Relaxed structures: TaMoCN

One point defect at a time was put into TaMoCN: C-on-N antisite (next to 6 Ta); Mo vacancy (site 2 of 2); N interstitial. The perfect cell has 32 atoms. Its lattice was held, and the atoms relaxed.

TaMoCN (P3m1), relaxed in r2SCAN (VASP):
{"group": "P3m1", "cell": {"a": 2.932, "c": 11.5}, "sites": [["C", "1a", 0, 0, 0.8659], ["C", "1b", "1/3", "2/3", 0.381], ["Mo", "1c", "2/3", "1/3", 0.5003], ["Mo", "1c", "2/3", "1/3", 0.7481], ["N", "1a", 0, 0, 0.6301], ["N", "1b", "1/3", "2/3", 0.1242], ["Ta", "1c", "2/3", "1/3", 0.2532], ["Ta", "1c", "2/3", "1/3", 0.9972]]}

TaMoCN (P3m1), relaxed in PBEsol (VASP):
{"group": "P3m1", "cell": {"a": 2.912, "c": 11.448}, "sites": [["C", "1b", "1/3", "2/3", 0.8655], ["C", "1c", "2/3", "1/3", 0.3813], ["Mo", "1a", 0, 0, 0.5008], ["Mo", "1a", 0, 0, 0.7476], ["N", "1b", "1/3", "2/3", 0.6298], ["N", "1c", "2/3", "1/3", 0.1249], ["Ta", "1a", 0, 0, 0.2529], ["Ta", "1a", 0, 0, 0.9973]]}

A neutral C-on-N antisite (next to 6 Ta) in TaMoCN (P3m1), 32-atom cell, relaxed in r2SCAN (VASP):
{"group": "P3m1", "cell": {"a": 5.864, "c": 11.5}, "sites": [["C", "1b", "1/3", "2/3", 0.6179], ["C", "1b", "1/3", "2/3", 0.8781], ["C", "1c", "2/3", "1/3", 0.1353], ["C", "3d", 0.1667, 0.3334, 0.1337], ["C", "3d", 0.3319, 0.166, 0.6188], ["Mo", "1a", 0, 0, 0.2516], ["Mo", "1a", 0, 0, 0.4992], ["Mo", "3d", 0.0005, 0.5002, 0.252], ["Mo", "3d", 0.5029, 0.0057, 0.4999], ["N", "1c", "2/3", "1/3", 0.3693], ["N", "3d", 0.1667, 0.3333, 0.3698], ["N", "3d", 0.3339, 0.1669, 0.8757], ["Ta", "1a", 0, 0, 0.0023], ["Ta", "1a", 0, 0, 0.7469], ["Ta", "3d", 0.0008, 0.5004, 0.7476], ["Ta", "3d", 0.5006, 0.0013, 0.0022]]}

A neutral C-on-N antisite (next to 6 Ta) in TaMoCN (P3m1), 32-atom cell, relaxed in PBEsol (VASP):
{"group": "P3m1", "cell": {"a": 5.823, "c": 11.448}, "sites": [["C", "1b", "1/3", "2/3", 0.6182], ["C", "1b", "1/3", "2/3", 0.8768], ["C", "1c", "2/3", "1/3", 0.1357], ["C", "3d", 0.1667, 0.3335, 0.1342], ["C", "3d", 0.3318, 0.1659, 0.6184], ["Mo", "1a", 0, 0, 0.2523], ["Mo", "1a", 0, 0, 0.4989], ["Mo", "3d", 0.0003, 0.5001, 0.2526], ["Mo", "3d", 0.5013, 0.0026, 0.4993], ["N", "1c", "2/3", "1/3", 0.3699], ["N", "3d", 0.1666, 0.3333, 0.37], ["N", "3d", 0.3337, 0.1669, 0.875], ["Ta", "1a", 0, 0, 0.0022], ["Ta", "1a", 0, 0, 0.7472], ["Ta", "3d", 0.0001, 0.5001, 0.7478], ["Ta", "3d", 0.5005, 0.001, 0.0023]]}

A neutral Mo vacancy (site 2 of 2) in TaMoCN (P3m1), 32-atom cell, relaxed in r2SCAN (VASP):
{"group": "P3m1", "cell": {"a": 5.864, "c": 11.5}, "sites": [["C", "1b", "1/3", "2/3", 0.6162], ["C", "1c", "2/3", "1/3", 0.1338], ["C", "3d", 0.1664, 0.3329, 0.1345], ["C", "3d", 0.3472, 0.1736, 0.62], ["Mo", "1a", 0, 0, 0.2594], ["Mo", "3d", 0.0041, 0.5021, 0.2525], ["Mo", "3d", 0.5138, 0.0275, 0.5027], ["N", "1b", "1/3", "2/3", 0.8782], ["N", "1c", "2/3", "1/3", 0.3692], ["N", "3d", 0.172, 0.3439, 0.3677], ["N", "3d", 0.3308, 0.1654, 0.8745], ["Ta", "1a", 0, 0, 0.0033], ["Ta", "1a", 0, 0, 0.7404], ["Ta", "3d", 0.0024, 0.5012, 0.7453], ["Ta", "3d", 0.5008, 0.0016, 0.0029]]}

A neutral Mo vacancy (site 2 of 2) in TaMoCN (P3m1), 32-atom cell, relaxed in PBEsol (VASP):
{"group": "P3m1", "cell": {"a": 5.823, "c": 11.448}, "sites": [["C", "1b", "1/3", "2/3", 0.6157], ["C", "1c", "2/3", "1/3", 0.1347], ["C", "3d", 0.1663, 0.3326, 0.1355], ["C", "3d", 0.3465, 0.1733, 0.6186], ["Mo", "1a", 0, 0, 0.2601], ["Mo", "3d", 0.0034, 0.5017, 0.2533], ["Mo", "3d", 0.5101, 0.0203, 0.5016], ["N", "1b", "1/3", "2/3", 0.8767], ["N", "1c", "2/3", "1/3", 0.3708], ["N", "3d", 0.1717, 0.3434, 0.3687], ["N", "3d", 0.3311, 0.1656, 0.8734], ["Ta", "1a", 0, 0, 0.0032], ["Ta", "1a", 0, 0, 0.7415], ["Ta", "3d", 0.0016, 0.5008, 0.7455], ["Ta", "3d", 0.5005, 0.001, 0.0028]]}

A neutral N interstitial in TaMoCN (P3m1), 32-atom cell, relaxed in r2SCAN (VASP):
33
Lattice="5.8641 0 0 -2.932 5.0784 0 0 0 11.4999" pbc="T T T"
C -0.321 1.888 1.243
N 0.78 1.252 1.466
C 1.509 4.216 1.538
C 3.041 1.679 1.567
C -1.391 4.158 1.567
Mo -1.451 2.54 2.895
Mo 1.604 2.527 2.914
Mo -2.845 4.978 2.914
Mo 0.07 5.047 2.884
N 0.056 1.67 4.178
N 2.982 1.672 4.283
N -1.415 4.213 4.283
N 1.519 4.211 4.282
Mo 0.029 0.092 5.725
Mo -1.358 2.486 5.715
Mo 1.409 2.481 5.725
Mo 0.028 5.072 5.728
C 1.494 0.84 7.104
C 4.411 0.839 7.097
C 0.02 3.392 7.097
C 2.948 3.385 7.051
Ta 0.003 0.002 8.541
Ta 1.474 2.549 8.541
Ta -1.472 2.552 8.527
Ta 2.934 0.008 8.565
N 4.378 0.863 10.026
N -0.017 3.409 10.026
N 2.89 3.419 9.955
N 1.46 0.859 10.052
Ta 4.282 2.616 11.423
Ta 1.47 2.597 11.468
Ta 0.025 5.073 11.496
Ta 2.891 5.06 11.468

A neutral N interstitial in TaMoCN (P3m1), 32-atom cell, relaxed in PBEsol (VASP):
33
Lattice="5.8232 0 0 -2.9116 5.0431 0 0 0 11.4476" pbc="T T T"
C -0.316 1.873 1.28
N 0.794 1.232 1.467
C 3.022 1.665 1.549
C -1.379 4.128 1.549
C 1.499 4.187 1.522
Mo -1.442 2.523 2.894
Mo 1.581 2.51 2.898
Mo -2.831 4.954 2.898
Mo 0.067 5.014 2.875
N 0.05 1.661 4.188
N 2.956 1.665 4.255
N -1.412 4.186 4.255
N 1.505 4.184 4.253
Mo 0.034 0.044 5.69
Mo -1.4 2.498 5.687
Mo 1.442 2.484 5.69
Mo 0.022 5.04 5.697
C 2.926 3.363 7.033
C 1.48 0.835 7.065
C 4.382 0.836 7.057
C 0.019 3.366 7.057
Ta 0.003 0.007 8.509
Ta 2.915 0.007 8.528
Ta -1.458 2.532 8.499
Ta 1.459 2.529 8.509
N 2.867 3.397 9.917
N 1.455 0.85 9.99
N 4.353 0.856 9.972
N -0.013 3.38 9.972
Ta 1.455 2.565 11.416
Ta 4.262 2.592 11.371
Ta 0.025 5.038 11.442
Ta 2.881 5.035 11.416
